Computed properties of In6Ga6Te2SSe9 (P31m)

This crystal was derived from In2Ga2SSe3 (P3m1; itself made from GaSe by substitution) by replacing 66.7% of the S by Te in an ordered pattern.

How was it computed?
Structure relaxed by PBE+D3(BJ) in the program VASP.

Computing times, on virtual CPUs of a shared server
Method | k-points | One run
PBE+D3(BJ) (VASP) | 4×4×1 | 7.2 min on 2 CPUs
One run is the wall time to compute the 24-atom cell from scratch, at fixed geometry with those k-points, plus any analysis of its bands, orbitals and charges, which differs between methods.

Spin-orbit coupling is left out of the properties listed below, though the crystal holds Te. The formation energy's elemental references include the S8 molecule.

Where are the atoms?
{"space_group": "P31m (No. 157)", "abc_angstrom": [6.791, 6.791, 16.725], "angles": [90, 90, 120], "sites": [["Te", "2b", 0.3333, 0.6667, 0.9149], ["S", "1a", 0, 0, 0.8931], ["Ga", "2b", 0.3333, 0.6667, 0.1711], ["Ga", "1a", 0, 0, 0.1718], ["Ga", "3c", 0, 0.6686, 0.6634], ["Se", "3c", 0, 0.666, 0.4088], ["Se", "2b", 0.3333, 0.6667, 0.5971], ["Se", "1a", 0, 0, 0.5949], ["Se", "3c", 0, 0.6678, 0.1042], ["In", "3c", 0, 0.6779, 0.8199], ["In", "2b", 0.3333, 0.6667, 0.328], ["In", "1a", 0, 0, 0.3287]]}

What does the calculation predict?
Property | PBE+D3(BJ)
Band gap (eV) | 0.36
Formation energy (eV/atom) | −0.447
Volume per atom (Å³) | 27.83
Harmonic-mean electron mass (m_e) | 0.080
Harmonic-mean hole mass (m_e) | 0.14

In PBE+D3(BJ) the gap is direct in this ordered cell; the conduction edge is mainly Ga s and Se s.

What is known of its stability?
Its PBE+D3(BJ) energy of mixing from In2Ga2SSe3 and In2Ga2TeSe3 in the P3m1 structure is −5 meV/atom.